Relaxed structures: SnZnSe2

Hydrostatic pressure was applied to SnZnSe2. The atoms and the lattice relaxed at each pressure.

SnZnSe2 (R3m), relaxed in r2SCAN+D3(BJ) (our DFT code):
{"group": "R3m", "cell": {"a": 3.968, "c": 23.905}, "sites": [["Se", "3a", 0, 0, 0.1666], ["Se", "3a", 0, 0, 0.3706], ["Sn", "3a", 0, 0, 0.8942], ["Zn", "3a", 0, 0, 0.0109]]}

SnZnSe2 (R3m), relaxed in rVV10 (our DFT code):
{"group": "R3m", "cell": {"a": 4.057, "c": 23.987}, "sites": [["Se", "3a", 0, 0, 0.6275], ["Se", "3a", 0, 0, 0.8354], ["Sn", "3a", 0, 0, 0.107], ["Zn", "3a", 0, 0, 0.9879]]}

SnZnSe2 (R3m), relaxed in vdW-DF2 (VASP):
{"group": "R3m", "cell": {"a": 4.171, "c": 25.448}, "sites": [["Se", "3a", 0, 0, 0.6302], ["Se", "3a", 0, 0, 0.8331], ["Sn", "3a", 0, 0, 0.108], ["Zn", "3a", 0, 0, 0.9863]]}

SnZnSe2 (R3m), relaxed in HSE06+D3(BJ) (VASP):
{"group": "R3m", "cell": {"a": 3.939, "c": 23.225}, "sites": [["Se", "3a", 0, 0, 0.164], ["Se", "3a", 0, 0, 0.3737], ["Sn", "3a", 0, 0, 0.8929], ["Zn", "3a", 0, 0, 0.0117]]}

SnZnSe2 (R3m), relaxed in LDA (CP2K):
{"group": "R3m", "cell": {"a": 3.925, "c": 23.033}, "sites": [["Se", "3a", 0, 0, 0.6258], ["Se", "3a", 0, 0, 0.8362], ["Sn", "3a", 0, 0, 0.1064], ["Zn", "3a", 0, 0, 0.9894]]}

SnZnSe2 (R3m), at 1 GPa, relaxed in r2SCAN+D3(BJ) (our DFT code):
{"group": "R3m", "cell": {"a": 3.941, "c": 23.401}, "sites": [["Se", "3a", 0, 0, 0.1649], ["Se", "3a", 0, 0, 0.3726], ["Sn", "3a", 0, 0, 0.8938], ["Zn", "3a", 0, 0, 0.011]]}

SnZnSe2 (R3m), at 1 GPa, relaxed in rVV10 (our DFT code):
{"group": "R3m", "cell": {"a": 4.026, "c": 23.532}, "sites": [["Se", "3a", 0, 0, 0.1632], ["Se", "3a", 0, 0, 0.3742], ["Sn", "3a", 0, 0, 0.8928], ["Zn", "3a", 0, 0, 0.012]]}

SnZnSe2 (R3m), at 1 GPa, relaxed in vdW-DF2 (VASP):
{"group": "R3m", "cell": {"a": 4.139, "c": 24.613}, "sites": [["Se", "3a", 0, 0, 0.165], ["Se", "3a", 0, 0, 0.3717], ["Sn", "3a", 0, 0, 0.8921], ["Zn", "3a", 0, 0, 0.0135]]}

SnZnSe2 (R3m), at 1 GPa, relaxed in HSE06+D3(BJ) (VASP):
{"group": "R3m", "cell": {"a": 3.909, "c": 22.868}, "sites": [["Se", "3a", 0, 0, 0.1627], ["Se", "3a", 0, 0, 0.3754], ["Sn", "3a", 0, 0, 0.8926], ["Zn", "3a", 0, 0, 0.0115]]}

SnZnSe2 (R3m), at 2 GPa, relaxed in r2SCAN+D3(BJ) (our DFT code):
{"group": "R3m", "cell": {"a": 3.916, "c": 23.06}, "sites": [["Se", "3a", 0, 0, 0.626], ["Se", "3a", 0, 0, 0.8363], ["Sn", "3a", 0, 0, 0.1064], ["Zn", "3a", 0, 0, 0.989]]}

SnZnSe2 (R3m), at 2 GPa, relaxed in rVV10 (our DFT code):
{"group": "R3m", "cell": {"a": 3.998, "c": 23.211}, "sites": [["Se", "3a", 0, 0, 0.1622], ["Se", "3a", 0, 0, 0.3755], ["Sn", "3a", 0, 0, 0.8928], ["Zn", "3a", 0, 0, 0.0118]]}

SnZnSe2 (R3m), at 2 GPa, relaxed in vdW-DF2 (VASP):
{"group": "R3m", "cell": {"a": 4.107, "c": 24.104}, "sites": [["Se", "3a", 0, 0, 0.6268], ["Se", "3a", 0, 0, 0.8362], ["Sn", "3a", 0, 0, 0.1079], ["Zn", "3a", 0, 0, 0.9868]]}

SnZnSe2 (R3m), at 2 GPa, relaxed in HSE06+D3(BJ) (VASP):
{"group": "R3m", "cell": {"a": 3.882, "c": 22.608}, "sites": [["Se", "3a", 0, 0, 0.1618], ["Se", "3a", 0, 0, 0.3768], ["Sn", "3a", 0, 0, 0.8925], ["Zn", "3a", 0, 0, 0.0113]]}

SnZnSe2 (R3m), at 4 GPa, relaxed in r2SCAN+D3(BJ) (our DFT code):
{"group": "R3m", "cell": {"a": 3.87, "c": 22.597}, "sites": [["Se", "3a", 0, 0, 0.1621], ["Se", "3a", 0, 0, 0.3763], ["Sn", "3a", 0, 0, 0.8934], ["Zn", "3a", 0, 0, 0.0106]]}

SnZnSe2 (R3m), at 4 GPa, relaxed in rVV10 (our DFT code):
{"group": "R3m", "cell": {"a": 3.946, "c": 22.77}, "sites": [["Se", "3a", 0, 0, 0.1608], ["Se", "3a", 0, 0, 0.3775], ["Sn", "3a", 0, 0, 0.8927], ["Zn", "3a", 0, 0, 0.0113]]}

SnZnSe2 (R3m), at 4 GPa, relaxed in vdW-DF2 (VASP):
{"group": "R3m", "cell": {"a": 4.048, "c": 23.456}, "sites": [["Se", "3a", 0, 0, 0.1622], ["Se", "3a", 0, 0, 0.3753], ["Sn", "3a", 0, 0, 0.8924], ["Zn", "3a", 0, 0, 0.0124]]}

SnZnSe2 (R3m), at 4 GPa, relaxed in HSE06+D3(BJ) (VASP):
{"group": "R3m", "cell": {"a": 3.833, "c": 22.235}, "sites": [["Se", "3a", 0, 0, 0.621], ["Se", "3a", 0, 0, 0.8397], ["Sn", "3a", 0, 0, 0.1077], ["Zn", "3a", 0, 0, 0.9893]]}

SnZnSe2 (R3m), at 4 GPa, relaxed in LDA (CP2K):
{"group": "R3m", "cell": {"a": 3.829, "c": 22.04}, "sites": [["Se", "3a", 0, 0, 0.6206], ["Se", "3a", 0, 0, 0.8401], ["Sn", "3a", 0, 0, 0.1072], ["Zn", "3a", 0, 0, 0.9898]]}
